Relaxed structures: Zn2Cd3SeTe4

In Zn2Cd3SeTe4, a fraction x of the Se atoms was replaced by S. Every composition used one cell of 20 atoms with 2 of these sites, and the atoms and the lattice relaxed.

Zn2Cd3SeTe4 (P1), relaxed in PBEsol (VASP):
20
Lattice="-7.3035 2.2035 -0.0155 0 8.8141 0.0003 -1.9911 -2.2039 -9.4295" pbc="T T T"
Zn -9.245 4.408 -9.375
Zn -9.245 8.815 -9.375
Te -8.686 2.204 -8.013
Te -8.686 6.611 -8.013
Cd -5.936 2.203 -7.414
Cd -5.936 6.61 -7.413
Se -5.227 -0.001 -6.095
Se -5.227 4.406 -6.095
Zn -2.799 -0.002 -5.76
Zn -2.799 4.405 -5.76
Te -2.091 2.201 -4.475
Te -2.091 6.608 -4.475
Cd -6.654 4.407 -3.86
Cd -6.654 8.814 -3.86
Te -6.031 2.204 -2.267
Te -6.031 6.611 -2.267
Cd -3.257 2.205 -1.935
Cd -3.257 6.612 -1.935
Te -2.522 4.408 -0.398
Te -2.522 8.815 -0.398

Zn2Cd3STe4 (P1), relaxed in PBEsol (VASP):
20
Lattice="-7.228 2.1873 -0.0095 0.0007 8.7513 0.0005 -1.9632 -2.1885 -9.3476" pbc="T T T"
Zn -9.112 -0.001 -9.29
Zn -9.111 4.375 -9.29
Te -8.57 2.186 -7.91
Te -8.57 6.562 -7.909
Cd -5.832 2.188 -7.253
Cd -5.831 6.564 -7.253
S -5.171 0 -6.052
S -5.171 4.375 -6.052
Zn -2.867 -0.003 -5.722
Zn -2.867 4.373 -5.722
Te -2.088 2.185 -4.455
Te -2.088 6.561 -4.455
Cd -6.554 4.376 -3.911
Cd -6.554 8.751 -3.911
Te -5.97 2.187 -2.286
Te -5.97 6.563 -2.286
Cd -3.21 2.189 -1.903
Cd -3.209 6.564 -1.903
Te -2.493 4.376 -0.345
Te -2.493 8.752 -0.345
